Relaxed structures: AlInGa2Sb4

Biaxial strain was applied to AlInGa2Sb4 in the (001) plane. Positive strain is tensile. Indices refer to the conventional cell of the ordered crystal (Pm). The atoms and the rest of the lattice relaxed, so that the only stress is the imposed one.

AlInGa2Sb4 (Pm), -1.6% biaxial strain in the (001) plane, relaxed in PBE (VASP) (doubtful: the k-mesh, or the interpolation on it, may be too coarse):
{"group": "Pm", "cell": {"a": 6.213, "b": 4.398, "c": 9.048, "beta": 90.02}, "sites": [["Al", "1a", 0.9978, 0, 0.3688], ["Ga", "1a", 0.9979, 0, 0.8827], ["Ga", "1b", 0.4973, 0.5, 0.124], ["In", "1b", 0.4972, 0.5, 0.6248], ["Sb", "1a", 0.7444, 0, 0.1249], ["Sb", "1a", 0.7781, 0, 0.626], ["Sb", "1b", 0.2435, 0.5, 0.8857], ["Sb", "1b", 0.244, 0.5, 0.3632]]}

AlInGa2Sb4 (Pm), -0.8% biaxial strain in the (001) plane, relaxed in PBE (VASP) (doubtful: the k-mesh, or the interpolation on it, may be too coarse):
{"group": "Pm", "cell": {"a": 6.264, "b": 4.434, "c": 9.01, "beta": 90.02}, "sites": [["Al", "1a", 0.9989, 0, 0.3686], ["Ga", "1a", 0.9985, 0, 0.8827], ["Ga", "1b", 0.4979, 0.5, 0.124], ["In", "1b", 0.4983, 0.5, 0.6249], ["Sb", "1a", 0.7435, 0, 0.125], ["Sb", "1a", 0.777, 0, 0.6258], ["Sb", "1b", 0.2426, 0.5, 0.8856], ["Sb", "1b", 0.2432, 0.5, 0.3633]]}

AlInGa2Sb4 (Pm), +0.8% biaxial strain in the (001) plane, relaxed in PBE (VASP) (doubtful: the k-mesh, or the interpolation on it, may be too coarse):
{"group": "Pm", "cell": {"a": 6.365, "b": 4.505, "c": 8.915, "beta": 90.04}, "sites": [["Al", "1a", 0.0011, 0, 0.3683], ["Ga", "1a", 0.0005, 0, 0.8829], ["Ga", "1b", 0.4996, 0.5, 0.1242], ["In", "1b", 0.5016, 0.5, 0.625], ["Sb", "1a", 0.7415, 0, 0.1251], ["Sb", "1a", 0.7742, 0, 0.6255], ["Sb", "1b", 0.2405, 0.5, 0.8856], ["Sb", "1b", 0.2409, 0.5, 0.3635]]}

AlInGa2Sb4 (Pm), +1.6% biaxial strain in the (001) plane, relaxed in PBE (VASP) (doubtful: the k-mesh, or the interpolation on it, may be too coarse):
{"group": "Pm", "cell": {"a": 6.415, "b": 4.541, "c": 8.876, "beta": 90.04}, "sites": [["Al", "1a", 0.002, 0, 0.3681], ["Ga", "1a", 0.0012, 0, 0.8829], ["Ga", "1b", 0.5001, 0.5, 0.1243], ["In", "1b", 0.503, 0.5, 0.625], ["Sb", "1a", 0.7408, 0, 0.1251], ["Sb", "1a", 0.7731, 0, 0.6254], ["Sb", "1b", 0.2398, 0.5, 0.8855], ["Sb", "1b", 0.24, 0.5, 0.3637]]}

AlInGa2Sb4 (Pm), +1.6% biaxial strain in the (001) plane, other dimensions held, relaxed in PBE (VASP) (doubtful: the k-mesh, or the interpolation on it, may be too coarse):
{"group": "Pm", "cell": {"a": 6.415, "b": 4.541, "c": 8.966, "beta": 90.03}, "sites": [["Al", "1a", 0.0013, 0, 0.3683], ["Ga", "1a", 0.0007, 0, 0.8827], ["Ga", "1b", 0.4995, 0.5, 0.1243], ["In", "1b", 0.5021, 0.5, 0.625], ["Sb", "1a", 0.7416, 0, 0.1251], ["Sb", "1a", 0.7736, 0, 0.6254], ["Sb", "1b", 0.2406, 0.5, 0.8855], ["Sb", "1b", 0.2406, 0.5, 0.3637]]}
